Relaxed structures: WMo3S3Te5

The amount of P in WMo3S3Te5 was varied, by putting it in place of one S atom (site 1 of 3) in cells of 48 and 24 atoms. In each cell the atoms and the lattice relaxed.

P substituting for S (site 1 of 3) in WMo3S3Te5 (Pm), 8.33% P, relaxed in r2SCAN+rVV10:
48
Lattice="-5.8549 6.8132 0.1063 -5.8549 -6.8132 0.1063 5.5675 0 13.8235" pbc="T T T"
Te -2.223 -1.705 1.565
Te -2.223 1.705 1.565
Te -8.09 -1.695 1.662
Te -8.09 1.695 1.662
P 0.707 0 1.995
S -5.146 -3.396 2.111
S -5.133 0 2.108
S -5.146 3.396 2.111
Mo -4.148 -5.103 3.496
Mo -7.073 -3.392 3.546
Mo -4.139 -1.703 3.508
Mo -7.062 0 3.541
Mo -1.225 0 3.45
Mo -4.139 1.703 3.508
Mo -7.073 3.392 3.546
Mo -4.148 5.103 3.496
S -2.167 -1.719 4.89
S -2.167 1.719 4.89
S -8.022 -1.693 4.99
S -8.022 1.693 4.99
Te 0.769 0 5.297
Te -5.091 -3.402 5.42
Te -5.081 0 5.417
Te -5.091 3.402 5.42
Te 1.87 -1.704 8.615
Te 1.87 1.704 8.615
Te -3.986 -1.703 8.72
Te -3.986 1.703 8.72
Te -1.058 -3.408 8.778
Te -1.057 0 8.774
Te -1.058 3.408 8.778
Te -6.913 0 8.882
Mo 0.989 -3.407 10.54
Mo 0.987 0 10.539
Mo 0.989 3.407 10.54
W -2.057 -5.113 10.632
W -2.059 -1.702 10.629
Mo -4.87 0 10.646
W -2.059 1.702 10.629
W -2.057 5.113 10.632
S 1.922 -1.703 11.981
S 1.922 1.703 11.981
S -3.933 -1.702 12.088
S -3.933 1.702 12.088
Te 4.896 0 12.342
Te -0.966 -3.405 12.44
Te -0.967 0 12.44
Te -0.966 3.405 12.44

P substituting for S (site 1 of 3) in WMo3S3Te5 (Pm), 8.33% P, relaxed in rVV10:
48
Lattice="-5.9379 6.9211 0.1234 -5.9379 -6.9211 0.1234 5.6062 0 13.8325" pbc="T T T"
Te -2.292 -1.732 1.545
Te -2.292 1.732 1.545
Te -8.241 -1.723 1.659
Te -8.241 1.723 1.659
P 0.681 0 1.985
S -5.254 -3.451 2.119
S -5.241 0 2.116
S -5.254 3.451 2.119
Mo -4.238 -5.186 3.514
Mo -4.228 -1.731 3.527
Mo -1.273 0 3.463
Mo -4.228 1.731 3.527
Mo -4.238 5.186 3.514
Mo -7.205 -3.446 3.576
Mo -7.194 0 3.571
Mo -7.205 3.446 3.576
S -2.225 -1.746 4.922
S -2.225 1.746 4.922
S -8.164 -1.72 5.039
S -8.164 1.72 5.039
Te 0.754 0 5.336
Te -5.188 -3.457 5.475
Te -5.178 0 5.472
Te -5.188 3.457 5.475
Te 1.884 -1.73 8.594
Te 1.884 1.73 8.594
Te -4.056 -1.73 8.717
Te -4.056 1.73 8.717
Te -1.09 -3.462 8.769
Te -1.088 0 8.764
Te -1.09 3.462 8.769
Te -7.027 0 8.889
Mo 0.995 -3.461 10.556
Mo 0.993 0 10.555
Mo 0.995 3.461 10.556
W -2.096 -5.195 10.661
W -2.098 -1.729 10.657
Mo -4.948 0 10.679
W -2.098 1.729 10.657
W -2.096 5.195 10.661
S 1.942 -1.729 12.011
S 1.942 1.729 12.011
S -3.996 -1.729 12.135
S -3.996 1.729 12.135
Te 4.966 0 12.385
Te -0.981 -3.459 12.497
Te -0.981 0 12.498
Te -0.981 3.459 12.497

P substituting for S (site 1 of 3) in WMo3S3Te5 (Pm), 16.7% P, relaxed in r2SCAN+rVV10:
24
Lattice="-5.8614 -3.4182 0.1235 5.8614 -3.4182 -0.1235 -0.3357 3.4182 13.8502" pbc="T T T"
Te -2.256 -5.132 1.534
Te -2.256 -1.704 1.534
S 0.689 -3.418 1.977
P 0.685 0 2.001
Mo 1.682 -1.715 3.349
Mo -1.241 -3.418 3.398
Mo -1.259 0 3.42
Mo -4.179 -1.703 3.473
S 3.668 -1.69 4.73
S -2.193 -1.728 4.854
Te 0.737 -3.418 5.278
Te 0.744 0 5.261
Te 1.846 -1.709 8.564
Te -1.087 -3.418 8.734
Te -4.015 -1.709 8.687
Te -1.086 0 8.737
Mo 0.966 -3.418 10.487
W 3.781 -1.707 10.467
Mo 0.97 0 10.489
W -2.08 -1.712 10.591
S 1.906 -1.711 11.922
S -3.955 -1.708 12.046
Te 4.887 0 12.276
Te -0.984 0 12.392

P substituting for S (site 1 of 3) in WMo3S3Te5 (Pm), 16.7% P, relaxed in rVV10:
24
Lattice="-5.9436 -3.4714 0.1435 5.9436 -3.4714 -0.1435 -0.3866 3.4714 13.8975" pbc="T T T"
Te -2.331 -5.212 1.527
Te -2.331 -1.731 1.527
S 0.656 -3.471 1.979
P 0.651 0 2.004
Mo -1.297 -3.471 3.422
Mo 1.668 -1.74 3.361
Mo -1.315 0 3.446
Mo -4.276 -1.731 3.504
S 3.685 -1.716 4.755
S -2.259 -1.755 4.899
Te 0.718 -3.471 5.326
Te 0.723 0 5.31
Te 1.86 -1.735 8.551
Te -1.118 -3.471 8.734
Te -4.084 -1.736 8.694
Te -1.117 0 8.738
Mo 0.972 -3.471 10.512
W 3.826 -1.733 10.486
Mo 0.976 0 10.514
W -2.118 -1.739 10.63
S 1.928 -1.737 11.96
S -4.016 -1.734 12.103
Te 4.957 0 12.326
Te -0.997 0 12.46
